Cd2Hg3S3Se2 (R3m)

Cd2Hg3S3Se2 was built from Cd2Zn3S3Se2 (R3m; itself made from ZnS by substitution) by replacing Zn by Hg.

Structure relaxed by PBEsol in the program VASP. Relaxed separately: the machine-learned potential MACE-MPA-0.

Computing times, on virtual CPUs of a shared server
Method | k-points | One run
PBEsol (VASP) | 7×7×7 | 2.4 min on 6 CPUs
MACE-MPA-0 | n/a | under 1 s on 1 CPU
One run is the wall time to compute the 10-atom cell from scratch, at fixed geometry with those k-points, plus any analysis of its bands, orbitals and charges, which differs between methods.

The formation energy's elemental references include the S8 molecule.

The crystal is trigonal (R3m). Its primitive cell in extended XYZ format, in Å:
10
Lattice="-2.11 3.6546 0 2.11 3.6546 0 -2.11 -1.2182 -17.254" pbc="T T T"
S -2.11 3.655 -4.413
S 0 4.873 -7.712
S -2.11 3.655 -11.083
Hg -2.11 1.218 -10.274
Hg -2.11 3.655 -13.623
Hg -2.11 3.655 -0.005
Se 0 2.436 -0.997
Se 0 2.436 -14.621
Cd 0 2.436 -3.648
Cd -2.11 3.655 -6.953

Method | Formation energy (eV/atom) | Volume per atom (Å³) | Bulk modulus (GPa)
PBEsol | −0.347 | 26.61 | n/a
MACE-MPA-0 | −0.358 | 28.31 | 45

It has no band gap in PBEsol.

At 0 K, MACE-MPA-0 finds no imaginary vibration in a supercell of 40 atoms.